Relaxed structures: Ga3AlSiO8

In Ga3AlSiO8, one O atom in 16 (site 2 of 8) was replaced by F, S or Cl. All runs used one cell of 26 atoms, in which the atoms and the lattice relaxed.

Ga3AlSiO8 (Cm), relaxed in PBEsol:
{"group": "Cm", "cell": {"a": 12.152, "b": 2.921, "c": 9.255, "beta": 125.95}, "sites": [["Al", "2a", 0.2452, 0, 0.6423], ["Ga", "2a", 0.0417, 0.5, 0.7222], ["Ga", "2a", 0.256, 0.5, 0.358], ["Ga", "2a", 0.4639, 0, 0.2796], ["O", "2a", 0.0571, 0.5, 0.9326], ["O", "2a", 0.1197, 0, 0.7001], ["O", "2a", 0.1484, 0.5, 0.4706], ["O", "2a", 0.1491, 0, 0.2079], ["O", "2a", 0.3445, 0.5, 0.787], ["O", "2a", 0.3533, 0, 0.5416], ["O", "2a", 0.3845, 0.5, 0.2986], ["O", "2a", 0.4397, 0, 0.0634], ["Si", "2a", 0.4967, 0.5, 0.9962]]}

Ga3AlSiO8 (Cm), relaxed in r2SCAN+D3(BJ):
{"group": "Cm", "cell": {"a": 12.071, "b": 2.908, "c": 9.233, "beta": 126.11}, "sites": [["Al", "2a", 0.245, 0, 0.6416], ["Ga", "2a", 0.0434, 0.5, 0.7243], ["Ga", "2a", 0.2562, 0.5, 0.3589], ["Ga", "2a", 0.4622, 0, 0.2776], ["O", "2a", 0.0585, 0.5, 0.9339], ["O", "2a", 0.1206, 0, 0.7006], ["O", "2a", 0.1475, 0.5, 0.4696], ["O", "2a", 0.1485, 0, 0.2084], ["O", "2a", 0.3452, 0.5, 0.7864], ["O", "2a", 0.3543, 0, 0.5424], ["O", "2a", 0.3835, 0.5, 0.2979], ["O", "2a", 0.4384, 0, 0.0622], ["Si", "2a", 0.4968, 0.5, 0.9963]]}

F substituting for O (site 2 of 8) in Ga3AlSiO8 (Cm), 1 in 16, relaxed in r2SCAN:
26
Lattice="0 -5.8377 0.0013 6.1686 -1.4595 0.014 0.6909 1.4578 7.5546" pbc="T T T"
Si 0.011 -2.923 0.023
Si 0.093 0.001 0.145
O 5.141 -2.882 0.537
O 5.139 -5.878 0.559
O 0.778 -2.923 1.58
O 0.816 0.002 1.653
Ga 4.131 -5.839 2.132
Ga 4.104 -2.918 2.072
O 3.04 -4.38 2.281
O 3.038 -1.459 2.303
Al 1.208 -4.367 2.722
Al 1.21 -1.474 2.702
O 5.474 -2.92 3.403
O 5.48 -5.837 3.498
O 1.405 -2.926 4.014
O 1.401 0.01 4.039
Ga 5.621 -4.315 4.761
Ga 5.629 -1.525 4.765
O 3.781 -4.381 5.3
O 3.781 -1.457 5.334
Ga 2.682 -2.92 5.433
Ga 2.68 0.001 5.432
O 6.138 -2.926 6.002
F 6.077 -5.835 6.064
O 1.727 -2.974 7.04
O 1.731 0.052 7.042

F substituting for O (site 2 of 8) in Ga3AlSiO8 (Cm), 1 in 16, relaxed in PBEsol:
26
Lattice="0 -5.855 0.0018 6.1754 -1.4637 0.0229 0.7023 1.4614 7.5808" pbc="T T T"
Si 0.014 -2.931 0.024
Si 0.092 0.001 0.146
O 5.147 -2.892 0.546
O 5.145 -5.893 0.569
O 0.785 -2.932 1.588
O 0.825 0.003 1.66
Ga 4.116 -2.926 2.091
Ga 4.144 -5.856 2.152
O 3.049 -4.393 2.294
O 3.048 -1.463 2.316
Al 1.211 -4.38 2.731
Al 1.214 -1.479 2.711
O 5.49 -2.929 3.421
O 5.496 -5.855 3.521
O 1.411 -2.935 4.026
O 1.408 0.01 4.048
Ga 5.633 -4.327 4.786
Ga 5.641 -1.53 4.79
O 3.787 -4.395 5.324
Ga 2.684 -2.931 5.45
O 3.786 -1.463 5.359
Ga 2.683 0 5.447
O 6.151 -2.934 6.03
F 6.083 -5.853 6.101
O 1.741 -2.981 7.068
O 1.745 0.048 7.07

F substituting for O (site 2 of 8) in Ga3AlSiO8 (Cm), 1 in 16, relaxed in r2SCAN+D3(BJ):
26
Lattice="0.0001 -5.8273 0.001 6.1455 -1.4569 0.0052 0.6776 1.4555 7.5338" pbc="T T T"
Si 0.011 -2.918 0.022
Si 0.091 0.001 0.142
O 5.111 -5.867 0.54
O 5.113 -2.876 0.518
O 0.766 -2.918 1.578
O 0.804 0.002 1.652
Ga 4.108 -5.829 2.113
Ga 4.08 -2.913 2.052
O 3.02 -4.372 2.269
O 3.018 -1.456 2.292
Al 1.197 -4.359 2.716
Al 1.199 -1.471 2.697
O 5.446 -2.915 3.382
O 5.453 -5.827 3.478
O 1.396 -2.921 4.005
O 1.392 0.01 4.03
Ga 5.595 -4.308 4.737
Ga 5.603 -1.522 4.742
O 3.766 -4.373 5.287
O 3.768 -1.453 5.323
Ga 2.67 -2.914 5.423
Ga 2.667 0.002 5.422
F 6.053 -5.824 6.034
O 6.113 -2.921 5.973
O 1.717 -2.968 7.027
O 1.72 0.052 7.029

S substituting for O (site 2 of 8) in Ga3AlSiO8 (Cm), 1 in 16, relaxed in r2SCAN:
26
Lattice="-0.003 -5.9305 0.0028 6.162 -1.4793 0.1745 0.8882 1.4796 7.6675" pbc="T T T"
Si 0.253 -5.935 0.136
Si 0.022 -2.969 0.106
O 5.267 -5.805 0.877
O 5.27 -3.088 0.889
O 1.007 -2.961 1.576
O 0.932 -0.009 1.659
Ga 4.216 -5.91 2.362
O 3.121 -4.455 2.434
Ga 4.194 -2.989 2.352
O 3.177 -1.478 2.396
Al 1.261 -4.428 2.744
Al 1.314 -1.507 2.722
O 5.589 -5.929 3.628
O 5.581 -2.959 3.668
O 1.454 -2.967 4.039
O 1.495 0.005 4.069
Ga 5.728 -4.377 5.031
Ga 5.776 -1.549 5.028
O 3.742 -4.397 5.168
O 3.734 -1.523 5.205
Ga 2.68 -2.96 5.445
Ga 2.782 0.007 5.451
O 6.374 -2.971 6.287
S 5.626 -0.003 6.603
O 1.984 -3.05 7.143
O 1.986 0.081 7.122

S substituting for O (site 2 of 8) in Ga3AlSiO8 (Cm), 1 in 16, relaxed in PBEsol:
26
Lattice="-0.0026 -5.9238 0.0023 6.1838 -1.478 0.1858 0.9049 1.4785 7.6843" pbc="T T T"
Si 0.046 -2.965 0.093
Si 0.222 -5.928 0.15
O 5.294 -5.818 0.886
O 5.298 -3.063 0.899
O 1.014 -2.958 1.581
O 0.951 -0.009 1.663
Ga 4.242 -5.904 2.384
O 3.142 -4.448 2.433
Ga 4.221 -2.983 2.378
O 3.193 -1.477 2.405
Al 1.273 -4.424 2.747
Al 1.325 -1.504 2.73
O 5.621 -5.923 3.647
O 5.615 -2.956 3.688
O 1.466 -2.966 4.044
O 1.507 0.007 4.073
Ga 5.76 -4.377 5.056
Ga 5.809 -1.543 5.054
O 3.762 -4.393 5.179
O 3.757 -1.521 5.216
Ga 2.691 -2.957 5.456
Ga 2.794 0.006 5.463
O 6.408 -2.968 6.308
S 5.631 -0.003 6.633
O 1.995 0.068 7.14
O 1.995 -3.035 7.161

S substituting for O (site 2 of 8) in Ga3AlSiO8 (Cm), 1 in 16, relaxed in r2SCAN+D3(BJ):
26
Lattice="-0.0026 -5.9182 0.0028 6.1398 -1.4766 0.1742 0.8851 1.4765 7.6497" pbc="T T T"
Si 0.25 -5.927 0.137
Si 0.025 -2.965 0.105
O 5.242 -5.792 0.873
O 5.251 -3.079 0.884
O 1.004 -2.956 1.573
O 0.928 -0.009 1.657
Ga 4.177 -2.981 2.346
Ga 4.197 -5.897 2.357
O 3.107 -4.444 2.426
O 3.161 -1.475 2.388
Al 1.255 -4.419 2.738
Al 1.307 -1.504 2.717
O 5.568 -5.917 3.62
O 5.563 -2.953 3.657
O 1.449 -2.962 4.031
O 1.491 0.006 4.061
Ga 5.71 -4.369 5.02
Ga 5.756 -1.545 5.017
O 3.732 -4.387 5.151
O 3.725 -1.522 5.187
Ga 2.671 -2.955 5.435
Ga 2.776 0.007 5.439
O 6.354 -2.965 6.272
S 5.601 -0.003 6.591
O 1.981 -3.044 7.131
O 1.986 0.079 7.108

Cl substituting for O (site 2 of 8) in Ga3AlSiO8 (Cm), 1 in 16, relaxed in r2SCAN:
26
Lattice="-0.0025 -5.8849 0.0039 6.2549 -1.4685 0.2209 0.9565 1.4668 7.7653" pbc="T T T"
Si 0.047 -2.958 0.093
Si 0.261 -5.893 0.245
O 5.396 -2.991 0.93
O 5.386 -5.842 0.964
O 1.021 -2.948 1.596
O 1.031 -0.003 1.706
Ga 4.277 -2.956 2.397
Ga 4.312 -5.874 2.478
O 3.197 -4.421 2.48
O 3.224 -1.466 2.466
Al 1.335 -4.391 2.798
Al 1.369 -1.505 2.757
O 5.715 -2.939 3.669
O 5.718 -5.882 3.761
O 1.502 -2.946 4.106
O 1.51 0.015 4.141
Ga 5.831 -4.305 5.053
Ga 5.858 -1.575 5.056
O 3.882 -4.379 5.288
O 3.873 -1.499 5.334
Ga 2.779 -2.942 5.516
Ga 2.825 0.009 5.506
O 6.426 -2.951 6.409
Cl 5.739 0.004 6.725
O 1.985 -3.038 7.211
O 2.007 0.094 7.199

Cl substituting for O (site 2 of 8) in Ga3AlSiO8 (Cm), 1 in 16, relaxed in PBEsol:
26
Lattice="-0.0026 -5.8931 0.0037 6.2694 -1.4704 0.2248 0.9632 1.469 7.7753" pbc="T T T"
Si 0.056 -2.957 0.085
Si 0.244 -5.898 0.247
O 5.404 -2.985 0.931
O 5.4 -5.86 0.964
O 1.024 -2.951 1.597
O 1.041 -0.002 1.706
Ga 4.29 -2.96 2.412
Ga 4.327 -5.882 2.49
O 3.207 -4.427 2.479
O 3.233 -1.468 2.473
Al 1.338 -4.397 2.798
Al 1.372 -1.506 2.761
O 5.735 -2.942 3.679
O 5.738 -5.891 3.773
O 1.508 -2.951 4.108
O 1.517 0.014 4.142
Ga 5.852 -4.313 5.068
Ga 5.879 -1.575 5.072
O 3.894 -4.387 5.297
O 3.888 -1.501 5.348
Ga 2.787 -2.947 5.519
Ga 2.832 0.007 5.512
O 6.446 -2.955 6.418
Cl 5.747 0.005 6.74
O 1.991 -3.036 7.218
O 2.008 0.085 7.209

Cl substituting for O (site 2 of 8) in Ga3AlSiO8 (Cm), 1 in 16, relaxed in r2SCAN+D3(BJ):
26
Lattice="-0.0025 -5.8717 0.0038 6.2364 -1.4652 0.22 0.9533 1.4636 7.7432" pbc="T T T"
Si 0.048 -2.951 0.091
Si 0.256 -5.88 0.243
O 5.377 -2.984 0.926
O 5.368 -5.829 0.959
O 1.018 -2.941 1.59
O 1.027 -0.003 1.702
Ga 4.262 -2.949 2.391
Ga 4.297 -5.86 2.471
O 3.184 -4.411 2.469
O 3.21 -1.463 2.456
Al 1.363 -1.502 2.749
Al 1.329 -4.381 2.789
O 5.702 -5.868 3.75
O 5.699 -2.933 3.657
O 1.498 -2.94 4.096
O 1.506 0.015 4.13
Ga 5.816 -4.296 5.039
Ga 5.843 -1.571 5.043
O 3.874 -4.369 5.269
O 3.867 -1.496 5.316
Ga 2.773 -2.936 5.502
Ga 2.819 0.008 5.491
O 6.407 -2.944 6.392
Cl 5.716 0.005 6.709
O 1.983 -3.03 7.193
O 2.004 0.091 7.181
